Orthorhombic YCo3As3 from first principles

The starting structure is that of PrZn3As3 (Pm), with Zn replaced by Co, and Pr replaced by Y.

Method
VASP relaxed the atoms and the lattice in PBE, with PBE PAW potentials (Co, As, Y_sv), a 520 eV cutoff, Gaussian smearing of 0.1 eV and 8×2×8 k-points along the computed cell's own vectors. The spins are collinear and spin–orbit coupling is left out, so no moment has an orbital part. An atom's moment is the part within a sphere round it, so the atoms' moments needn't add up to the cell's.

Computing times, on virtual CPUs of a shared Intel Xeon server
Method | k-points | Work | Runs | Total CPU time
PBE (VASP) | 8×2×8 | 1 cell of 14 atoms, relaxed | 6 | 8.7 h
A total includes any relaxation, mostly from another method's geometry, and further runs for band edges, spin states, other properties or references, whose cells and meshes can differ.

The PBE formation energy is against the pure elements, each relaxed by the same method, and has no fitted corrections. In a test on known compounds, such values lay typically 0.05 eV per atom from measured enthalpies, and over 0.18 in one case of ten. It doesn't show whether the crystal is stable against other compounds.

Structure
The crystal is orthorhombic, Ama2 (No. 40), with a = 16.885 Å, b = 6.754 Å, c = 4.139 Å. These and the sites are of the conventional cell, and the computed one has 14 atoms.

Element | Site | Position | Spin moment in PBE (μB)
Co | 8c | 0.6257, 0.1746, 0.4503 | 0.00
Co | 4b | 1/4, 0.1052, 0.6071 | 0.00
As | 8c | 0.1096, 0.1625, 0.4628 | 0.00
As | 4b | 1/4, 0.2606, 0.1084 | 0.00
Y | 4a | 0, 0, 0.9602 | 0.00

Results
Net spin moment of the 14-atom cell: PBE gives 0.01 μB
Formation energy: PBE gives −0.437 eV/atom
Volume: PBE gives 16.86 Å³ per atom

In PBE the state given has no atom with a moment of 0.1 μB or more, and no gap or one of under 0.1 eV. Its spins started with sizes of 2.5 μB on Co. The crystal was first relaxed from a start with parallel spins, and two other patterns of signs were then tried at that geometry. Both ended with much the same moments as the first. An order that wasn't tried may lie lower. The relaxation kept the symmetry of the atoms and their starting spins. Any distortions of under 0.02 Å were then averaged out. The crystal started in the space group Pm and ended in Ama2.